Relaxed structures: PdSn

The outermost plane of Sn on both faces of a (110) film of PdSn was replaced by Si, Ge or Pb. The film has 24 atoms in its cell. They relaxed, at the in-plane lattice that an earlier step gave it.

A (110) film of PdSn, about 10 Å thick, relaxed in PBEsol:
24
Lattice="7.28 0 0 0 6.2884 0 0 0 22.5265" pbc="T T F"
Sn 5.285 5.809 6.704
Pd 4.466 2.005 7.362
Pd 0.47 5.045 7.369
Sn 7.016 2.474 7.736
Sn 2.766 3.917 7.956
Pd 1.873 1.174 8.623
Pd 5.33 4.267 9.026
Sn 4.375 0.575 9.502
Sn 0.112 5.827 9.805
Pd 2.653 5.106 10.438
Pd 6.418 2.002 10.515
Sn 1.75 2.583 10.891
Sn 4.636 3.706 11.636
Pd 7.248 4.287 12.012
Pd 3.733 1.182 12.088
Sn 6.274 0.461 12.721
Sn 2.011 5.713 13.024
Pd 1.056 2.022 13.5
Pd 4.513 5.114 13.903
Sn 3.62 2.372 14.57
Sn 6.65 3.814 14.791
Pd 5.916 1.243 15.157
Pd 1.92 4.284 15.165
Sn 1.101 0.479 15.823

A (110) film of PdSn, about 10 Å thick, relaxed in r2SCAN:
24
Lattice="7.28 0 0 0 6.2884 0 0 0 22.5265" pbc="T T F"
Sn 5.192 5.758 6.611
Pd 4.415 1.981 7.293
Pd 0.413 5.042 7.296
Sn 6.97 2.467 7.644
Sn 2.726 3.922 7.919
Pd 1.819 1.223 8.636
Pd 5.308 4.268 8.974
Sn 4.349 0.574 9.455
Sn 0.098 5.795 9.768
Pd 2.642 5.098 10.435
Pd 6.416 1.977 10.487
Sn 1.737 2.589 10.924
Sn 4.649 3.699 11.603
Pd 7.25 4.311 12.039
Pd 3.744 1.19 12.091
Sn 6.288 0.493 12.758
Sn 2.037 5.714 13.072
Pd 1.078 2.02 13.552
Pd 4.567 5.065 13.89
Sn 3.66 2.367 14.607
Sn 6.696 3.821 14.882
Pd 5.973 1.246 15.23
Pd 1.971 4.308 15.234
Sn 1.194 0.53 15.915

A (110) film of PdSn, about 10 Å thick, with Si for the outermost Sn, relaxed in PBEsol:
24
Lattice="7.28 0 0 0 6.2884 0 0 0 22.1174" pbc="T T F"
Si 5.756 6.208 7
Pd 4.603 1.952 7.187
Pd 0.549 5.184 7.218
Sn 7.133 2.587 7.412
Sn 2.745 3.751 7.778
Pd 5.309 4.384 8.532
Pd 1.764 1.175 8.569
Sn 4.246 0.59 9.329
Sn 0.061 5.733 9.727
Pd 6.412 2.032 10.09
Pd 2.602 5.056 10.199
Sn 1.692 2.573 10.858
Sn 4.694 3.715 11.259
Pd 3.784 1.233 11.918
Pd 7.254 4.256 12.027
Sn 6.325 0.555 12.39
Sn 2.14 5.699 12.789
Pd 4.621 5.114 13.548
Pd 1.077 1.904 13.586
Sn 3.641 2.537 14.339
Sn 6.533 3.702 14.706
Pd 5.836 1.105 14.9
Pd 1.783 4.336 14.93
Si 0.63 0.081 15.118

A (110) film of PdSn, about 10 Å thick, with Si for the outermost Sn, relaxed in r2SCAN:
24
Lattice="7.28 0 0 0 6.2884 0 0 0 22.1174" pbc="T T F"
Si 5.675 6.186 6.925
Pd 4.537 1.936 7.117
Pd 0.482 5.184 7.143
Sn 7.08 2.566 7.358
Sn 2.695 3.77 7.731
Pd 1.73 1.196 8.549
Pd 5.275 4.383 8.493
Sn 4.225 0.598 9.294
Sn 0.045 5.723 9.686
Pd 6.399 2.009 10.099
Pd 2.595 5.051 10.196
Sn 1.69 2.571 10.855
Sn 4.696 3.718 11.262
Pd 3.791 1.238 11.921
Pd 7.267 4.279 12.018
Sn 6.341 0.565 12.432
Sn 2.161 5.69 12.823
Pd 1.111 1.905 13.624
Pd 4.656 5.093 13.569
Sn 3.691 2.518 14.386
Sn 6.586 3.722 14.759
Pd 5.904 1.104 14.974
Pd 1.849 4.352 15
Si 0.711 0.103 15.192

A (110) film of PdSn, about 10 Å thick, with Ge for the outermost Sn, relaxed in PBEsol:
24
Lattice="7.28 0 0 0 6.2884 0 0 0 22.1174" pbc="T T F"
Ge 5.71 6.157 6.821
Pd 4.562 1.997 7.185
Pd 0.588 5.15 7.222
Sn 7.115 2.58 7.418
Sn 2.751 3.777 7.831
Pd 1.768 1.178 8.563
Pd 5.321 4.35 8.6
Sn 4.27 0.556 9.283
Sn 0.061 5.739 9.711
Pd 6.41 2.02 10.103
Pd 2.601 5.084 10.253
Sn 1.695 2.581 10.845
Sn 4.691 3.707 11.272
Pd 3.785 1.204 11.864
Pd 7.256 4.268 12.015
Sn 6.325 0.549 12.406
Sn 2.116 5.732 12.835
Pd 1.065 1.938 13.517
Pd 4.618 5.11 13.554
Sn 3.635 2.511 14.286
Sn 6.551 3.709 14.699
Pd 5.798 1.138 14.895
Pd 1.824 4.291 14.932
Ge 0.676 0.131 15.296

A (110) film of PdSn, about 10 Å thick, with Ge for the outermost Sn, relaxed in r2SCAN:
24
Lattice="7.28 0 0 0 6.2884 0 0 0 22.1174" pbc="T T F"
Ge 5.537 6.092 6.696
Pd 4.447 1.975 7.105
Pd 0.456 5.12 7.123
Sn 7.018 2.522 7.384
Sn 2.677 3.823 7.779
Pd 1.734 1.196 8.52
Pd 5.271 4.331 8.585
Sn 4.262 0.56 9.244
Sn 0.044 5.735 9.642
Pd 6.396 1.992 10.148
Pd 2.597 5.083 10.255
Sn 1.7 2.575 10.818
Sn 4.686 3.714 11.299
Pd 3.789 1.205 11.863
Pd 7.27 4.297 11.97
Sn 6.342 0.554 12.475
Sn 2.124 5.728 12.873
Pd 1.115 1.958 13.533
Pd 4.652 5.093 13.598
Sn 3.709 2.466 14.339
Sn 6.648 3.766 14.733
Pd 5.93 1.169 14.994
Pd 1.939 4.314 15.012
Ge 0.849 0.197 15.421

A (110) film of PdSn, about 10 Å thick, with Pb for the outermost Sn, relaxed in PBEsol:
24
Lattice="7.28 0 0 0 6.2884 0 0 0 22.1174" pbc="T T F"
Pb 5.275 5.725 6.347
Pd 4.49 2.027 7.153
Pd 0.534 5.044 7.188
Sn 7.031 2.485 7.525
Sn 2.801 3.906 7.796
Pd 1.895 1.189 8.416
Pd 5.364 4.259 8.863
Sn 4.402 0.553 9.258
Sn 0.128 5.842 9.599
Pd 6.424 1.993 10.323
Pd 2.659 5.122 10.259
Sn 1.752 2.593 10.683
Sn 4.634 3.695 11.435
Pd 7.242 4.295 11.794
Pd 3.727 1.167 11.859
Sn 6.258 0.446 12.518
Sn 1.984 5.735 12.859
Pd 1.022 2.03 13.254
Pd 4.491 5.099 13.702
Sn 3.585 2.383 14.321
Sn 6.635 3.803 14.592
Pd 5.852 1.245 14.929
Pd 1.896 4.261 14.965
Pb 1.11 0.564 15.77

A (110) film of PdSn, about 10 Å thick, with Pb for the outermost Sn, relaxed in r2SCAN:
24
Lattice="7.28 0 0 0 6.2884 0 0 0 22.1174" pbc="T T F"
Pb 5.179 5.688 6.254
Pd 4.427 2.008 7.085
Pd 0.472 5.052 7.12
Sn 6.979 2.482 7.418
Sn 2.74 3.9 7.766
Pd 1.822 1.231 8.433
Pd 5.328 4.263 8.796
Sn 4.361 0.555 9.21
Sn 0.102 5.802 9.573
Pd 6.417 1.974 10.28
Pd 2.642 5.111 10.256
Sn 1.737 2.595 10.721
Sn 4.649 3.693 11.396
Pd 7.249 4.314 11.837
Pd 3.744 1.177 11.861
Sn 6.284 0.487 12.545
Sn 2.025 5.733 12.908
Pd 1.058 2.025 13.322
Pd 4.564 5.057 13.684
Sn 3.646 2.388 14.352
Sn 6.687 3.806 14.699
Pd 5.914 1.237 14.998
Pd 1.959 4.28 15.033
Pb 1.207 0.6 15.864
